Relaxed structures: La2NiN2

In La2NiN2, a fraction x of the Ni atoms was replaced by Pd. Every composition used one cell of 10 atoms with 2 of these sites, and the atoms and the lattice relaxed.

La2NiN2 (Fmmm), relaxed in r2SCAN (VASP):
{"group": "Fmmm", "cell": {"a": 5.309, "b": 5.31, "c": 12.056}, "sites": [["La", "8i", 0, 0, 0.3538], ["N", "8i", 0, 0, 0.1555], ["Ni", "4a", 0, 0, 0]]}

La2NiN2 (Fmmm), relaxed in PBEsol (VASP):
{"group": "Fmmm", "cell": {"a": 5.258, "b": 5.26, "c": 11.918}, "sites": [["La", "8i", 0, 0, 0.3544], ["N", "8i", 0, 0, 0.1552], ["Ni", "4a", 0, 0, 0]]}

La2NiN2 (started in Fmmm), relaxed in N12 (VASP):
{"group": "I4/mmm", "cell": {"a": 3.711, "c": 11.987}, "sites": [["La", "4e", 0, 0, 0.3543], ["N", "4e", 0, 0, 0.1565], ["Ni", "2a", 0, 0, 0]]}

La4NiPdN4 (Cmmm), relaxed in PBEsol (VASP):
{"group": "Cmmm", "cell": {"a": 5.246, "b": 12.324, "c": 5.24}, "sites": [["La", "4i", 0, 0.3537, 0], ["La", "4j", 0, 0.1495, 0.5], ["N", "4i", 0, 0.1664, 0], ["N", "4j", 0, 0.3475, 0.5], ["Ni", "2c", 0, 0.5, 0.5], ["Pd", "2a", 0, 0, 0]]}

La4NiPdN4 (Cmmm), relaxed in N12 (VASP):
{"group": "Cmmm", "cell": {"a": 5.239, "b": 12.391, "c": 5.231}, "sites": [["La", "4i", 0, 0.3534, 0], ["La", "4j", 0, 0.1494, 0.5], ["N", "4i", 0, 0.1672, 0], ["N", "4j", 0, 0.3459, 0.5], ["Ni", "2c", 0, 0.5, 0.5], ["Pd", "2a", 0, 0, 0]]}

La2PdN2 (I4/mmm), relaxed in r2SCAN (VASP):
{"group": "I4/mmm", "cell": {"a": 3.726, "c": 12.874}, "sites": [["La", "4e", 0, 0, 0.3494], ["N", "4e", 0, 0, 0.1651], ["Pd", "2a", 0, 0, 0]]}

La2PdN2 (started in I4/mmm), relaxed in PBEsol (VASP):
{"group": "Fmmm", "cell": {"a": 5.223, "b": 5.224, "c": 12.684}, "sites": [["La", "8i", 0, 0, 0.3502], ["N", "8i", 0, 0, 0.1647], ["Pd", "4a", 0, 0, 0]]}

La2PdN2 (I4/mmm), relaxed in N12 (VASP):
{"group": "I4/mmm", "cell": {"a": 3.688, "c": 12.753}, "sites": [["La", "4e", 0, 0, 0.3501], ["N", "4e", 0, 0, 0.1658], ["Pd", "2a", 0, 0, 0]]}
